Relaxed structures: Al3PAsSb

In Al3PAsSb, every Al atom was replaced by Ga or In. Each began in the structure of Al3PAsSb, and the atoms and the lattice relaxed within its symmetry.

Ga3PAsSb (P3m1), held on the lattice of Al3PAsSb, relaxed in PBEsol (ABINIT):
{"group": "P3m1", "cell": {"a": 4.073, "c": 10.012}, "sites": [["As", "1c", "2/3", "1/3", 0.4072], ["Ga", "1a", 0, 0, 0.3272], ["Ga", "1b", "1/3", "2/3", 0.0194], ["Ga", "1c", "2/3", "1/3", 0.6517], ["P", "1a", 0, 0, 0.0902], ["Sb", "1b", "1/3", "2/3", 0.7543]]}
